Relaxed structures: La3CuN3

In La3CuN3, every Cu atom was replaced by Ni, Ag or Au. Each began in the structure of La3CuN3, and the atoms and the lattice relaxed within its symmetry.

La3CuN3 (P4/mmm), relaxed in PBEsol (our DFT code):
{"group": "P4/mmm", "cell": {"a": 3.735, "c": 8.646}, "sites": [["Cu", "1b", 0, 0, 0.5], ["La", "1a", 0, 0, 0], ["La", "2h", 0.5, 0.5, 0.2892], ["N", "1c", 0.5, 0.5, 0], ["N", "2g", 0, 0, 0.2848]]}

La3CuN3 (P4/mmm), relaxed in vdW-DF2 (VASP):
{"group": "P4/mmm", "cell": {"a": 3.851, "c": 8.995}, "sites": [["Cu", "1b", 0, 0, 0.5], ["La", "1a", 0, 0, 0], ["La", "2h", 0.5, 0.5, 0.2869], ["N", "1c", 0.5, 0.5, 0], ["N", "2g", 0, 0, 0.2832]]}

La3CuN3 (P4/mmm), relaxed in HSE06 (our DFT code):
{"group": "P4/mmm", "cell": {"a": 3.757, "c": 8.744}, "sites": [["Cu", "1b", 0, 0, 0.5], ["La", "1a", 0, 0, 0], ["La", "2h", 0.5, 0.5, 0.2871], ["N", "1c", 0.5, 0.5, 0], ["N", "2g", 0, 0, 0.2845]]}

La3CuN3 (P4/mmm), relaxed in vdW-DF-C09 (SIESTA):
{"group": "P4/mmm", "cell": {"a": 3.739, "c": 8.715}, "sites": [["Cu", "1b", 0, 0, 0.5], ["La", "1a", 0, 0, 0], ["La", "2h", 0.5, 0.5, 0.2895], ["N", "1c", 0.5, 0.5, 0], ["N", "2g", 0, 0, 0.284]]}

La3NiN3 (P4/mmm), relaxed in PBEsol (our DFT code):
{"group": "P4/mmm", "cell": {"a": 3.716, "c": 8.636}, "sites": [["La", "1a", 0, 0, 0], ["La", "2h", 0.5, 0.5, 0.292], ["N", "1c", 0.5, 0.5, 0], ["N", "2g", 0, 0, 0.2878], ["Ni", "1b", 0, 0, 0.5]]}

La3NiN3 (P4/mmm), relaxed in HSE06 (our DFT code):
{"group": "P4/mmm", "cell": {"a": 3.731, "c": 8.77}, "sites": [["La", "1a", 0, 0, 0], ["La", "2h", 0.5, 0.5, 0.2913], ["N", "1c", 0.5, 0.5, 0], ["N", "2g", 0, 0, 0.2842], ["Ni", "1b", 0, 0, 0.5]]}

La3NiN3 (P4/mmm), relaxed in vdW-DF-C09 (SIESTA):
{"group": "P4/mmm", "cell": {"a": 3.721, "c": 8.691}, "sites": [["La", "1a", 0, 0, 0], ["La", "2h", 0.5, 0.5, 0.2927], ["N", "1c", 0.5, 0.5, 0], ["N", "2g", 0, 0, 0.287], ["Ni", "1b", 0, 0, 0.5]]}

La3AgN3 (P4/mmm), relaxed in PBEsol (our DFT code):
{"group": "P4/mmm", "cell": {"a": 3.728, "c": 9.078}, "sites": [["Ag", "1b", 0, 0, 0.5], ["La", "1a", 0, 0, 0], ["La", "2h", 0.5, 0.5, 0.2776], ["N", "1c", 0.5, 0.5, 0], ["N", "2g", 0, 0, 0.27]]}

La3AgN3 (P4/mmm), relaxed in HSE06 (our DFT code):
{"group": "P4/mmm", "cell": {"a": 3.747, "c": 9.205}, "sites": [["Ag", "1b", 0, 0, 0.5], ["La", "1a", 0, 0, 0], ["La", "2h", 0.5, 0.5, 0.2758], ["N", "1c", 0.5, 0.5, 0], ["N", "2g", 0, 0, 0.2694]]}

La3AgN3 (P4/mmm), relaxed in vdW-DF-C09 (SIESTA):
{"group": "P4/mmm", "cell": {"a": 3.732, "c": 9.17}, "sites": [["Ag", "1b", 0, 0, 0.5], ["La", "1a", 0, 0, 0], ["La", "2h", 0.5, 0.5, 0.2777], ["N", "1c", 0.5, 0.5, 0], ["N", "2g", 0, 0, 0.2687]]}

La3AuN3 (P4/mmm), relaxed in PBEsol (our DFT code):
{"group": "P4/mmm", "cell": {"a": 3.73, "c": 9.013}, "sites": [["Au", "1b", 0, 0, 0.5], ["La", "1a", 0, 0, 0], ["La", "2h", 0.5, 0.5, 0.2802], ["N", "1c", 0.5, 0.5, 0], ["N", "2g", 0, 0, 0.2703]]}

La3AuN3 (P4/mmm), relaxed in vdW-DF2 (VASP):
{"group": "P4/mmm", "cell": {"a": 3.848, "c": 9.404}, "sites": [["Au", "1b", 0, 0, 0.5], ["La", "1a", 0, 0, 0], ["La", "2h", 0.5, 0.5, 0.2779], ["N", "1c", 0.5, 0.5, 0], ["N", "2g", 0, 0, 0.2673]]}

La3AuN3 (P4/mmm), relaxed in HSE06 (our DFT code):
{"group": "P4/mmm", "cell": {"a": 3.751, "c": 9.099}, "sites": [["Au", "1b", 0, 0, 0.5], ["La", "1a", 0, 0, 0], ["La", "2h", 0.5, 0.5, 0.2798], ["N", "1c", 0.5, 0.5, 0], ["N", "2g", 0, 0, 0.2704]]}

La3AuN3 (P4/mmm), relaxed in vdW-DF-C09 (SIESTA):
{"group": "P4/mmm", "cell": {"a": 3.731, "c": 9.102}, "sites": [["Au", "1b", 0, 0, 0.5], ["La", "1a", 0, 0, 0], ["La", "2h", 0.5, 0.5, 0.2807], ["N", "1c", 0.5, 0.5, 0], ["N", "2g", 0, 0, 0.269]]}
